Relaxed structures: HfCdGa2

In HfCdGa2, every Hf atom was replaced by Ti, Zr or Nb. Each began in the structure of HfCdGa2, and the atoms and the lattice relaxed within its symmetry.

HfCdGa2 (P4/mmm), relaxed in r2SCAN (our DFT code):
{"group": "P4/mmm", "cell": {"a": 4.239, "c": 3.991}, "sites": [["Cd", "1c", 0.5, 0.5, 0], ["Ga", "2e", 0, 0.5, 0.5], ["Hf", "1a", 0, 0, 0]]}

HfCdGa2 (P4/mmm), relaxed in LDA (GPAW):
{"group": "P4/mmm", "cell": {"a": 4.16, "c": 3.934}, "sites": [["Cd", "1c", 0.5, 0.5, 0], ["Ga", "2e", 0, 0.5, 0.5], ["Hf", "1a", 0, 0, 0]]}

HfCdGa2 (P4/mmm), relaxed in HSE06 (our DFT code):
{"group": "P4/mmm", "cell": {"a": 4.254, "c": 4.011}, "sites": [["Cd", "1c", 0.5, 0.5, 0], ["Ga", "2e", 0, 0.5, 0.5], ["Hf", "1a", 0, 0, 0]]}

HfCdGa2 (P4/mmm), relaxed in optB88-vdW (SIESTA):
{"group": "P4/mmm", "cell": {"a": 4.294, "c": 4.028}, "sites": [["Cd", "1c", 0.5, 0.5, 0], ["Ga", "2e", 0, 0.5, 0.5], ["Hf", "1a", 0, 0, 0]]}

TiCdGa2 (P4/mmm), relaxed in LDA (GPAW):
{"group": "P4/mmm", "cell": {"a": 4.039, "c": 3.869}, "sites": [["Cd", "1c", 0.5, 0.5, 0], ["Ga", "2e", 0, 0.5, 0.5], ["Ti", "1a", 0, 0, 0]]}

TiCdGa2 (P4/mmm), relaxed in MS-PBEl (VASP):
{"group": "P4/mmm", "cell": {"a": 4.105, "c": 3.971}, "sites": [["Cd", "1c", 0.5, 0.5, 0], ["Ga", "2e", 0, 0.5, 0.5], ["Ti", "1a", 0, 0, 0]]}

ZrCdGa2 (P4/mmm), relaxed in PBEsol (our DFT code):
{"group": "P4/mmm", "cell": {"a": 4.22, "c": 3.997}, "sites": [["Cd", "1c", 0.5, 0.5, 0], ["Ga", "2e", 0, 0.5, 0.5], ["Zr", "1a", 0, 0, 0]]}

ZrCdGa2 (P4/mmm), relaxed in LDA (GPAW):
{"group": "P4/mmm", "cell": {"a": 4.171, "c": 3.954}, "sites": [["Cd", "1c", 0.5, 0.5, 0], ["Ga", "2e", 0, 0.5, 0.5], ["Zr", "1a", 0, 0, 0]]}

ZrCdGa2 (P4/mmm), relaxed in MS-PBEl (VASP):
{"group": "P4/mmm", "cell": {"a": 4.265, "c": 4.017}, "sites": [["Cd", "1c", 0.5, 0.5, 0], ["Ga", "2e", 0, 0.5, 0.5], ["Zr", "1a", 0, 0, 0]]}

ZrCdGa2 (P4/mmm), relaxed in HSE06 (our DFT code):
{"group": "P4/mmm", "cell": {"a": 4.263, "c": 4.032}, "sites": [["Cd", "1c", 0.5, 0.5, 0], ["Ga", "2e", 0, 0.5, 0.5], ["Zr", "1a", 0, 0, 0]]}

NbCdGa2 (P4/mmm), relaxed in PBEsol (our DFT code):
{"group": "P4/mmm", "cell": {"a": 4.179, "c": 3.818}, "sites": [["Cd", "1c", 0.5, 0.5, 0], ["Ga", "2e", 0, 0.5, 0.5], ["Nb", "1a", 0, 0, 0]]}

NbCdGa2 (P4/mmm), relaxed in LDA (GPAW):
{"group": "P4/mmm", "cell": {"a": 4.136, "c": 3.775}, "sites": [["Cd", "1c", 0.5, 0.5, 0], ["Ga", "2e", 0, 0.5, 0.5], ["Nb", "1a", 0, 0, 0]]}

NbCdGa2 (P4/mmm), relaxed in MS-PBEl (VASP):
{"group": "P4/mmm", "cell": {"a": 4.188, "c": 3.86}, "sites": [["Cd", "1c", 0.5, 0.5, 0], ["Ga", "2e", 0, 0.5, 0.5], ["Nb", "1a", 0, 0, 0]]}

NbCdGa2 (P4/mmm), relaxed in HSE06 (our DFT code):
{"group": "P4/mmm", "cell": {"a": 4.185, "c": 3.898}, "sites": [["Cd", "1c", 0.5, 0.5, 0], ["Ga", "2e", 0, 0.5, 0.5], ["Nb", "1a", 0, 0, 0]]}

NbCdGa2 (P4/mmm), relaxed in optB88-vdW (SIESTA):
{"group": "P4/mmm", "cell": {"a": 4.27, "c": 3.874}, "sites": [["Cd", "1c", 0.5, 0.5, 0], ["Ga", "2e", 0, 0.5, 0.5], ["Nb", "1a", 0, 0, 0]]}

NbCdGa2 (P4/mmm), held on the lattice of HfCdGa2, relaxed in r2SCAN (our DFT code):
{"group": "P4/mmm", "cell": {"a": 4.239, "c": 3.991}, "sites": [["Cd", "1c", 0.5, 0.5, 0], ["Ga", "2e", 0, 0.5, 0.5], ["Nb", "1a", 0, 0, 0]]}

NbCdGa2 (P4/mmm), held on the lattice of HfCdGa2, relaxed in PBEsol (our DFT code):
{"group": "P4/mmm", "cell": {"a": 4.21, "c": 3.968}, "sites": [["Cd", "1c", 0.5, 0.5, 0], ["Ga", "2e", 0, 0.5, 0.5], ["Nb", "1a", 0, 0, 0]]}

NbCdGa2 (P4/mmm), held on the lattice of HfCdGa2, relaxed in LDA (GPAW):
{"group": "P4/mmm", "cell": {"a": 4.16, "c": 3.935}, "sites": [["Cd", "1c", 0.5, 0.5, 0], ["Ga", "2e", 0, 0.5, 0.5], ["Nb", "1a", 0, 0, 0]]}

NbCdGa2 (P4/mmm), held on the lattice of HfCdGa2, relaxed in MS-PBEl (VASP):
{"group": "P4/mmm", "cell": {"a": 4.237, "c": 3.993}, "sites": [["Cd", "1c", 0.5, 0.5, 0], ["Ga", "2e", 0, 0.5, 0.5], ["Nb", "1a", 0, 0, 0]]}

NbCdGa2 (P4/mmm), held on the lattice of HfCdGa2, relaxed in HSE06 (our DFT code):
{"group": "P4/mmm", "cell": {"a": 4.255, "c": 4.011}, "sites": [["Cd", "1c", 0.5, 0.5, 0], ["Ga", "2e", 0, 0.5, 0.5], ["Nb", "1a", 0, 0, 0]]}
